Crystal record: Sr2ZnPBi (P21/m)

The starting structure is a calculated one from the Alexandria database (agm005002489).

Method
Our DFT code relaxed the cell in HSE06, with our DFT code's soft PAW datasets, plane waves to 420 eV, Gaussian smearing of 0.02 eV. That geometry also served for r2SCAN+SOC (our DFT code). A copy was also relaxed with r2SCAN (our DFT code).

Computing times, on virtual CPUs of a shared AMD EPYC server
Method | k-points | One run
HSE06 (our DFT code) | 4×6×3 | 80 s on 4 CPUs
HSE06 (VASP) | 2×4×2 | not given
r2SCAN (our DFT code) | 4×6×3 | 88 s on 1 CPU
r2SCAN+SOC (our DFT code) | 4×6×3 | 2.7 min on 2 CPUs
HISS+SOC (our DFT code) | 2×4×2 | 4.6 min on 4 CPUs
One run is the wall time to compute the 10-atom cell from scratch, at fixed geometry with those k-points, plus any analysis of its bands, orbitals and charges, which differs between methods. Semilocal runs correct the energies, forces and stresses of HSE06 (VASP) and HISS+SOC (our DFT code) for a coarse k-mesh, and a single run's time leaves them out.

The formation energy's elemental references include orthorhombic P.

Structure
data_Sr2ZnPBi
_symmetry_space_group_name_H-M 'P21/m'
_symmetry_Int_Tables_number 11
_cell_length_a 7.705
_cell_length_b 4.498
_cell_length_c 9.446
_cell_angle_alpha 90
_cell_angle_beta 106.91
_cell_angle_gamma 90
loop_
_atom_site_label
_atom_site_fract_x
_atom_site_fract_y
_atom_site_fract_z
P1 0.1732 0.25 0.1765
Zn1 0.4818 0.25 0.2602
Sr1 0.19 0.75 0.3907
Sr2 0.7796 0.25 0.0276
Bi1 0.3058 0.25 0.6983

Stability
At 0 K, PBEsol in our DFT code finds no imaginary vibration at the zone centre.

Properties
Property | Method and value
Band gap (eV) | HSE06 gives 0.78, r2SCAN gives 0.63, r2SCAN+SOC gives 0.52
Formation energy (eV/atom) | HSE06 gives −0.937, r2SCAN gives −0.996
Volume per atom (Å³) | HSE06 gives 31.32, r2SCAN gives 31.12
Harmonic-mean electron mass (m_e) | r2SCAN gives 0.527

In HSE06 the gap is direct; the valence edge is mainly Bi p and P p. N12 typically makes a semiconductor's gap 0.9 eV too narrow. N12 in the program VASP disagrees on the band gap, giving 0.12 eV. Local-orbital PBEsol in the program CP2K disagrees on the band gap, giving 0.17 eV.